Ba4SiGe7 (R3)

Ba4SiGe7 was built from BaSi2 (P4332) by replacing 87.5% of the Si by Ge in an ordered pattern.

How was it computed?
We optimised the atoms and lattice with plane-wave HSE06 in VASP, keeping the symmetry. For comparison we relaxed it with r2SCAN (VASP) and the machine-learned potential PET-OMAD-S.

Computing times, on virtual CPUs of a shared Intel Xeon server
Method | k-points | One run
HSE06 (VASP) | 3×3×3 | 12 min on 16 CPUs
r2SCAN (VASP) | 4×4×4 | 4.5 min on 4 CPUs
MS0 (VASP) | 4×4×4 | 7.8 min on 2 CPUs
sX-LDA (VASP) | 2×2×2 | 6.2 min on 6 CPUs
PET-OMAD-S | n/a | under 1 s on 1 CPU
One run is the wall time to compute the 12-atom cell from scratch, at fixed geometry with those k-points, plus any analysis of its bands, orbitals and charges, which differs between methods. Semilocal runs correct the energies, forces and stresses of HSE06 (VASP) for a coarse k-mesh, and a single run's time leaves them out.

The HSE06 k-mesh is coarse, which can put its gap about 0.05 eV off.

What does the calculation predict?
Property | HSE06 | r2SCAN | PET-OMAD-S
Band gap (eV) | 0.46 | 0.32 | n/a
Formation energy (eV/atom) | −0.506 | −0.563 | −0.519
Volume per atom (Å³) | 27.46 | 27.54 | 26.85
Bulk modulus (GPa) | n/a | n/a | 46
Harmonic-mean electron mass (m_e) | n/a | 0.425 | n/a
Harmonic-mean hole mass (m_e) | n/a | 0.21 | n/a

In HSE06 the gap is indirect. Local-orbital PBEsol in the program PySCF disagrees on the band gap, giving 0.00 eV. PBEsol in the program GPAW disagrees on the band gap, giving 0.00 eV.

What is known of its stability?
At 0 K, PET-OMAD-S finds no imaginary vibration at the zone centre.

Where are the atoms?
The crystal is trigonal (R3). Its primitive cell in POSCAR format:
Ba4SiGe7
1.0
6.9075 0.013 0.013
0.013 6.9075 0.013
0.013 0.013 6.9075
Si Ge Ba
1 7 4
Direct
0.4231 0.4231 0.4231
0.3271 0.6705 0.1815
0.0766 0.5727 0.9276
0.1815 0.3271 0.6705
0.9276 0.0766 0.5727
0.8252 0.8252 0.8252
0.5727 0.9276 0.0766
0.6705 0.1815 0.3271
0.1242 0.1242 0.1242
0.626 0.3739 0.8715
0.3739 0.8715 0.626
0.8715 0.626 0.3739